Relaxed structures: HfTiSi4

In HfTiSi4, a fraction x of the Hf atoms was replaced by Zr. Every composition used one cell of 12 atoms with 2 of these sites, and the atoms and the lattice relaxed.

HfTiSi4 (Pm), relaxed in r2SCAN (VASP):
{"group": "Pm", "cell": {"a": 3.591, "b": 3.599, "c": 7.289, "beta": 104.26}, "sites": [["Hf", "1a", 0.1064, 0, 0.213], ["Si", "1a", 0.4376, 0, 0.8751], ["Si", "1a", 0.7557, 0, 0.5115], ["Si", "1b", 0.2559, 0.5, 0.5119], ["Si", "1b", 0.5477, 0.5, 0.0955], ["Ti", "1b", 0.8967, 0.5, 0.7931]]}

HfZrTi2Si8 (Cm), relaxed in r2SCAN (VASP):
{"group": "Cm", "cell": {"a": 7.196, "b": 7.209, "c": 7.328, "beta": 104.21}, "sites": [["Hf", "2a", 0.4466, 0, 0.7865], ["Si", "2a", 0.1211, 0.5, 0.4872], ["Si", "2a", 0.1224, 0, 0.487], ["Si", "2a", 0.2812, 0.5, 0.1259], ["Si", "2a", 0.2818, 0, 0.1257], ["Si", "4b", 0.2267, 0.2501, 0.9069], ["Si", "4b", 0.3717, 0.2494, 0.4867], ["Ti", "4b", 0.0518, 0.2501, 0.2069], ["Zr", "2a", 0.4466, 0.5, 0.7867]]}

ZrTiSi4 (Pm), relaxed in r2SCAN (VASP):
{"group": "Pm", "cell": {"a": 3.606, "b": 3.611, "c": 7.366, "beta": 104.17}, "sites": [["Si", "1a", 0.4368, 0, 0.8734], ["Si", "1a", 0.7571, 0, 0.5143], ["Si", "1b", 0.2573, 0.5, 0.5147], ["Si", "1b", 0.5453, 0.5, 0.0907], ["Ti", "1b", 0.8967, 0.5, 0.7932], ["Zr", "1a", 0.1069, 0, 0.2138]]}
